Relaxed structures: PtZnSn2

In PtZnSn2, every Sn atom was replaced by Ga or Ge. Each began in the structure of PtZnSn2, and the atoms and the lattice relaxed within its symmetry.

PtZnGe2 (P-3m1), relaxed in PBE (Quantum ESPRESSO):
{"group": "P-3m1", "cell": {"a": 4.087, "c": 5.164}, "sites": [["Ge", "2d", "1/3", "2/3", 0.2915], ["Pt", "1b", 0, 0, 0.5], ["Zn", "1a", 0, 0, 0]]}

PtZnGe2 (P-3m1), held on the lattice of PtZnSn2, relaxed in PBE (Quantum ESPRESSO):
{"group": "P-3m1", "cell": {"a": 4.395, "c": 5.231}, "sites": [["Ge", "2d", "1/3", "2/3", 0.3262], ["Pt", "1b", 0, 0, 0.5], ["Zn", "1a", 0, 0, 0]]}
